Relaxed structures: InGa4As5

Biaxial strain was applied to InGa4As5 in the (110) plane. Positive strain is tensile. Indices refer to the conventional cell of the ordered crystal (I-4m2). On the cubic axes of the simpler crystal in which Ga and In aren't told apart, (110) is of the type {100}. The atoms and the rest of the lattice relaxed, so that the only stress is the imposed one.

InGa4As5 (I-4m2), -1% biaxial strain in the (110) plane, relaxed in PBEsol (VASP):
{"group": "F222", "cell": {"a": 5.685, "b": 5.796, "c": 28.505}, "sites": [["As", "4c", 0.25, 0.25, 0.25], ["As", "8h", 0.25, 0.25, 0.0565], ["As", "8h", 0.25, 0.25, 0.653], ["Ga", "8g", 0, 0, 0.2015], ["Ga", "8g", 0, 0, 0.3955], ["In", "4a", 0, 0, 0]]}

InGa4As5 (I-4m2), -2% biaxial strain in the (110) plane, relaxed in PBEsol (VASP):
{"group": "F222", "cell": {"a": 5.627, "b": 5.85, "c": 28.217}, "sites": [["As", "4c", 0.25, 0.25, 0.25], ["As", "8h", 0.25, 0.25, 0.0565], ["As", "8h", 0.25, 0.25, 0.6531], ["Ga", "8g", 0, 0, 0.2015], ["Ga", "8g", 0, 0, 0.3955], ["In", "4a", 0, 0, 0]]}

InGa4As5 (I-4m2), -3% biaxial strain in the (110) plane, relaxed in PBEsol (VASP):
{"group": "F222", "cell": {"a": 5.57, "b": 5.903, "c": 27.93}, "sites": [["As", "4c", 0.25, 0.25, 0.25], ["As", "8h", 0.25, 0.25, 0.0566], ["As", "8h", 0.25, 0.25, 0.6531], ["Ga", "8g", 0, 0, 0.2015], ["Ga", "8g", 0, 0, 0.3954], ["In", "4a", 0, 0, 0]]}

InGa4As5 (I-4m2), -3% biaxial strain in the (110) plane, other dimensions held, relaxed in PBEsol (VASP):
{"group": "F222", "cell": {"a": 5.57, "b": 5.742, "c": 27.93}, "sites": [["As", "4c", 0.25, 0.25, 0.25], ["As", "8h", 0.25, 0.25, 0.0567], ["As", "8h", 0.25, 0.25, 0.6531], ["Ga", "8g", 0, 0, 0.2016], ["Ga", "8g", 0, 0, 0.3954], ["In", "4a", 0, 0, 0]]}
